Relaxed structures: Cd3STe2

The amount of Ag in Cd3STe2 was varied, by putting it in place of one Cd atom (next to 1 S and 3 Te) in cells of 54, 24 and 12 atoms. In each cell the atoms and the lattice relaxed.

Cd3STe2 (P3m1), relaxed in WC (Quantum ESPRESSO):
{"group": "P3m1", "cell": {"a": 4.433, "c": 10.884}, "sites": [["Cd", "1a", 0, 0, 0.3548], ["Cd", "1b", "1/3", "2/3", 0.0001], ["Cd", "1c", "2/3", "1/3", 0.6438], ["S", "1a", 0, 0, 0.5863], ["Te", "1b", "1/3", "2/3", 0.2564], ["Te", "1c", "2/3", "1/3", 0.9023]]}

Cd3STe2 (P3m1), relaxed in LAK (VASP):
{"group": "P3m1", "cell": {"a": 4.566, "c": 11.201}, "sites": [["Cd", "1a", 0, 0, 0.3541], ["Cd", "1b", "1/3", "2/3", 0], ["Cd", "1c", "2/3", "1/3", 0.6448], ["S", "1a", 0, 0, 0.5849], ["Te", "1b", "1/3", "2/3", 0.2571], ["Te", "1c", "2/3", "1/3", 0.9028]]}

Ag substituting for Cd (next to 1 S and 3 Te) in Cd3STe2 (P3m1), 3.7% Ag, relaxed in r2SCAN (our DFT code):
{"group": "R3m", "cell": {"a": 13.364, "c": 33.082}, "sites": [["Ag", "3a", 0, 0, 0.1006], ["Cd", "3a", 0, 0, 0.4372], ["Cd", "3a", 0, 0, 0.7706], ["Cd", "9b", 0.1107, 0.5553, 0.8879], ["Cd", "9b", 0.1108, 0.5554, 0.5555], ["Cd", "9b", 0.1108, 0.2216, 0.5553], ["Cd", "9b", 0.2195, 0.1097, 0.0075], ["Cd", "9b", 0.2218, 0.4437, 0.3411], ["Cd", "9b", 0.2219, 0.4439, 0.0074], ["Cd", "18c", 0.0017, 0.3313, 0.1044], ["S", "3a", 0, 0, 0.025], ["S", "3a", 0, 0, 0.3605], ["S", "3a", 0, 0, 0.6939], ["S", "18c", 0.0003, 0.3336, 0.6942], ["Te", "9b", 0.1076, 0.2152, 0.1367], ["Te", "9b", 0.1107, 0.5553, 0.4702], ["Te", "9b", 0.1108, 0.5554, 0.1368], ["Te", "9b", 0.2215, 0.1108, 0.2549], ["Te", "9b", 0.2218, 0.4436, 0.588], ["Te", "9b", 0.2221, 0.4442, 0.2551]]}

Ag substituting for Cd (next to 1 S and 3 Te) in Cd3STe2 (P3m1), 3.7% Ag, relaxed in PBEsol (our DFT code):
{"group": "R3m", "cell": {"a": 13.228, "c": 32.747}, "sites": [["Ag", "3a", 0, 0, 0.7667], ["Cd", "3a", 0, 0, 0.1038], ["Cd", "3a", 0, 0, 0.4373], ["Cd", "9b", 0.1106, 0.5553, 0.2222], ["Cd", "9b", 0.1107, 0.5553, 0.5543], ["Cd", "9b", 0.1108, 0.2215, 0.222], ["Cd", "9b", 0.2199, 0.1099, 0.6743], ["Cd", "9b", 0.2218, 0.4436, 0.0079], ["Cd", "9b", 0.2219, 0.4439, 0.6741], ["Cd", "18c", 0.0019, 0.3373, 0.4378], ["S", "3a", 0, 0, 0.0271], ["S", "3a", 0, 0, 0.3605], ["S", "3a", 0, 0, 0.6917], ["S", "18c", 0, 0.333, 0.6941], ["Te", "9b", 0.1068, 0.2136, 0.8032], ["Te", "9b", 0.1106, 0.5553, 0.137], ["Te", "9b", 0.1109, 0.5554, 0.8036], ["Te", "9b", 0.2213, 0.1107, 0.9216], ["Te", "9b", 0.2219, 0.4437, 0.2547], ["Te", "9b", 0.222, 0.4439, 0.9218]]}

Ag substituting for Cd (next to 1 S and 3 Te) in Cd3STe2 (P3m1), 3.7% Ag, relaxed in LDA (CP2K):
{"group": "R3m", "cell": {"a": 13.164, "c": 32.529}, "sites": [["Ag", "3a", 0, 0, 0.0993], ["Cd", "3a", 0, 0, 0.4372], ["Cd", "3a", 0, 0, 0.7707], ["Cd", "9b", 0.1106, 0.5553, 0.8876], ["Cd", "9b", 0.1106, 0.5553, 0.5555], ["Cd", "9b", 0.1107, 0.2214, 0.5555], ["Cd", "9b", 0.2204, 0.1102, 0.0075], ["Cd", "9b", 0.2218, 0.4436, 0.3413], ["Cd", "9b", 0.2219, 0.4439, 0.0074], ["Cd", "18c", 0.0017, 0.3372, 0.7714], ["S", "3a", 0, 0, 0.0247], ["S", "3a", 0, 0, 0.3603], ["S", "3a", 0, 0, 0.6937], ["S", "18c", 0, 0.3331, 0.0275], ["Te", "9b", 0.1066, 0.2131, 0.1364], ["Te", "9b", 0.1106, 0.5553, 0.4703], ["Te", "9b", 0.1111, 0.5555, 0.137], ["Te", "9b", 0.2213, 0.1106, 0.2548], ["Te", "9b", 0.2219, 0.4437, 0.588], ["Te", "9b", 0.2219, 0.4439, 0.2551]]}

Ag substituting for Cd (next to 1 S and 3 Te) in Cd3STe2 (P3m1), 8.33% Ag, spin-polarized, relaxed in r2SCAN (our DFT code):
{"group": "P3m1", "cell": {"a": 8.861, "c": 11.073}, "sites": [["Ag", "1a", 0, 0, 0.363], ["Cd", "1b", "1/3", "2/3", 0.644], ["Cd", "1c", "2/3", "1/3", 0.0027], ["Cd", "3d", 0.0042, 0.5021, 0.3538], ["Cd", "3d", 0.1665, 0.333, 0.0024], ["Cd", "3d", 0.3301, 0.1651, 0.6434], ["S", "1a", 0, 0, 0.589], ["S", "3d", 0.0002, 0.5001, 0.5832], ["Te", "1b", "1/3", "2/3", 0.9013], ["Te", "1c", "2/3", "1/3", 0.2566], ["Te", "3d", 0.1622, 0.3245, 0.2555], ["Te", "3d", 0.3341, 0.1671, 0.9012]]}

Ag substituting for Cd (next to 1 S and 3 Te) in Cd3STe2 (P3m1), 8.33% Ag, spin-polarized, relaxed in PBEsol (our DFT code):
{"group": "P3m1", "cell": {"a": 8.767, "c": 10.958}, "sites": [["Ag", "1a", 0, 0, 0.3647], ["Cd", "1b", "1/3", "2/3", 0.6441], ["Cd", "1c", "2/3", "1/3", 0.0029], ["Cd", "3d", 0.0051, 0.5025, 0.3532], ["Cd", "3d", 0.1665, 0.3329, 0.0031], ["Cd", "3d", 0.3308, 0.1654, 0.643], ["S", "1a", 0, 0, 0.5887], ["S", "3d", 0.0002, 0.5001, 0.5832], ["Te", "1b", "1/3", "2/3", 0.9015], ["Te", "1c", "2/3", "1/3", 0.2563], ["Te", "3d", 0.1611, 0.3221, 0.2557], ["Te", "3d", 0.334, 0.167, 0.9008]]}

Ag substituting for Cd (next to 1 S and 3 Te) in Cd3STe2 (P3m1), 8.33% Ag, spin-polarized, relaxed in HSE06 (VASP):
{"group": "P3m1", "cell": {"a": 8.866, "c": 11.09}, "sites": [["Ag", "1a", 0, 0, 0.3614], ["Cd", "1b", "1/3", "2/3", 0.6446], ["Cd", "1c", "2/3", "1/3", 0.0022], ["Cd", "3d", 0.004, 0.502, 0.3538], ["Cd", "3d", 0.1667, 0.3333, 0.0025], ["Cd", "3d", 0.3294, 0.1647, 0.6443], ["S", "1a", 0, 0, 0.5881], ["S", "3d", 0.0001, 0.5001, 0.5831], ["Te", "1b", "1/3", "2/3", 0.9015], ["Te", "1c", "2/3", "1/3", 0.256], ["Te", "3d", 0.1626, 0.3252, 0.2551], ["Te", "3d", 0.3339, 0.1669, 0.9018]]}

Ag substituting for Cd (next to 1 S and 3 Te) in Cd3STe2 (P3m1), 8.33% Ag, spin-polarized, relaxed in LDA (CP2K):
{"group": "P3m1", "cell": {"a": 8.728, "c": 10.885}, "sites": [["Ag", "1a", 0, 0, 0.3667], ["Cd", "1b", "1/3", "2/3", 0.6442], ["Cd", "1c", "2/3", "1/3", 0.0032], ["Cd", "3d", 0.0056, 0.5028, 0.3523], ["Cd", "3d", 0.1664, 0.3328, 0.0027], ["Cd", "3d", 0.3315, 0.1658, 0.643], ["S", "1a", 0, 0, 0.5897], ["S", "3d", 0.0004, 0.5002, 0.583], ["Te", "1b", "1/3", "2/3", 0.9017], ["Te", "1c", "2/3", "1/3", 0.2569], ["Te", "3d", 0.1606, 0.3213, 0.2558], ["Te", "3d", 0.3342, 0.1671, 0.9008]]}

Ag substituting for Cd (next to 1 S and 3 Te) in Cd3STe2 (P3m1), 16.7% Ag, relaxed in r2SCAN (our DFT code):
12
Lattice="2.1998 -3.8102 0 -4.3997 0 0 0 0 -22.2139" pbc="T T T"
Te -2.2 -1.27 -21.14
Cd -2.2 -1.27 -18.313
S 0 -2.54 -17.608
Cd 0 -2.54 -15.076
Te 0 0 -13.929
Cd 0 0 -11.108
Te -2.2 -1.27 -9.971
Cd -2.2 -1.27 -7.061
S 0 -2.54 -6.472
Ag 0 -2.54 -3.942
Te 0 0 -2.878
Cd 0 0 -0.096

Ag substituting for Cd (next to 1 S and 3 Te) in Cd3STe2 (P3m1), 16.7% Ag, relaxed in PBEsol (our DFT code):
12
Lattice="2.1747 -3.7666 0 -4.3493 0 0 0 0 -22.0038" pbc="T T T"
Te -2.175 -1.256 -20.943
Cd -2.175 -1.256 -18.142
S 0 -2.511 -17.443
Cd 0 -2.511 -14.937
Te 0 0 -13.787
Cd 0 0 -11
Te -2.175 -1.256 -9.862
Cd -2.175 -1.256 -6.985
S 0 -2.511 -6.396
Ag 0 -2.511 -3.909
Te 0 0 -2.865
Cd 0 0 -0.116

Ag substituting for Cd (next to 1 S and 3 Te) in Cd3STe2 (P3m1), 16.7% Ag, relaxed in WC (Quantum ESPRESSO):
12
Lattice="2.1761 -3.7691 0 -4.3521 0 0 0 0 -22.0426" pbc="T T T"
Te -2.176 -1.256 -20.973
Cd -2.176 -1.256 -18.167
S 0 -2.513 -17.475
Cd 0 -2.513 -14.968
Te 0 0 -13.808
Cd 0 0 -11.02
Te -2.176 -1.256 -9.871
Cd -2.176 -1.256 -6.992
S 0 -2.513 -6.413
Ag 0 -2.513 -3.932
Te 0 0 -2.869
Cd 0 0 -0.118

Ag substituting for Cd (next to 1 S and 3 Te) in Cd3STe2 (P3m1), 16.7% Ag, relaxed in LAK (VASP):
12
Lattice="2.2466 -3.8912 0 -4.4932 0 0 0 0 -22.6631" pbc="T T T"
Te -2.247 -1.297 -21.558
Cd -2.247 -1.297 -18.674
S 0 -2.594 -17.948
Cd 0 -2.594 -15.362
Te 0 0 -14.211
Cd 0 0 -11.321
Te -2.247 -1.297 -10.193
Cd -2.247 -1.297 -7.244
S 0 -2.594 -6.629
Ag 0 -2.594 -4.037
Te 0 0 -2.926
Cd 0 0 -0.07

Ag substituting for Cd (next to 1 S and 3 Te) in Cd3STe2 (P3m1), 16.7% Ag, relaxed in LDA (CP2K):
12
Lattice="2.167 -3.7534 0 -4.3341 0 0 0 0 -21.843" pbc="T T T"
Te -2.167 -1.251 -20.791
Cd -2.167 -1.251 -18.006
S 0 -2.502 -17.317
Cd 0 -2.502 -14.82
Te 0 0 -13.687
Cd 0 0 -10.916
Te -2.167 -1.251 -9.792
Cd -2.167 -1.251 -6.946
S 0 -2.502 -6.345
Ag 0 -2.502 -3.888
Te 0 0 -2.844
Cd 0 0 -0.108
